Relaxed structures: Co2Ni3Si10

A uniaxial stress strained Co2Ni3Si10 along [010]. Positive strain is tensile. The atoms and the rest of the lattice relaxed, so that the only stress is the imposed one.

Co2Ni3Si10 (Immm), +0.8% uniaxial strain along [010], relaxed in PBEsol (VASP):
{"group": "Immm", "cell": {"a": 3.768, "b": 5.377, "c": 18.823}, "sites": [["Co", "4i", 0, 0, 0.1007], ["Ni", "2c", 0, 0, 0.5], ["Ni", "4i", 0, 0, 0.2999], ["Si", "4g", 0, 0.2454, 0], ["Si", "8l", 0, 0.2488, 0.1991], ["Si", "8l", 0, 0.2538, 0.4005]]}

Co2Ni3Si10 (Immm), +1.6% uniaxial strain along [010], relaxed in PBEsol (VASP):
{"group": "Immm", "cell": {"a": 3.757, "b": 5.42, "c": 18.772}, "sites": [["Co", "4i", 0, 0, 0.1007], ["Ni", "2c", 0, 0, 0.5], ["Ni", "4i", 0, 0, 0.3], ["Si", "4g", 0, 0.2452, 0], ["Si", "8l", 0, 0.2486, 0.1991], ["Si", "8l", 0, 0.254, 0.4005]]}

Co2Ni3Si10 (Immm), +2.4% uniaxial strain along [010], relaxed in PBEsol (VASP):
{"group": "Immm", "cell": {"a": 3.746, "b": 5.463, "c": 18.719}, "sites": [["Co", "4i", 0, 0, 0.1007], ["Ni", "2c", 0, 0, 0.5], ["Ni", "4i", 0, 0, 0.3001], ["Si", "4g", 0, 0.2449, 0], ["Si", "8l", 0, 0.2485, 0.1991], ["Si", "8l", 0, 0.2541, 0.4005]]}

Co2Ni3Si10 (Immm), +2.4% uniaxial strain along [010], other dimensions held, relaxed in PBEsol (VASP):
{"group": "Immm", "cell": {"a": 3.778, "b": 5.463, "c": 18.877}, "sites": [["Co", "4i", 0, 0, 0.1007], ["Ni", "2c", 0, 0, 0.5], ["Ni", "4i", 0, 0, 0.3], ["Si", "4g", 0, 0.245, 0], ["Si", "8l", 0, 0.2485, 0.1991], ["Si", "8l", 0, 0.2541, 0.4006]]}
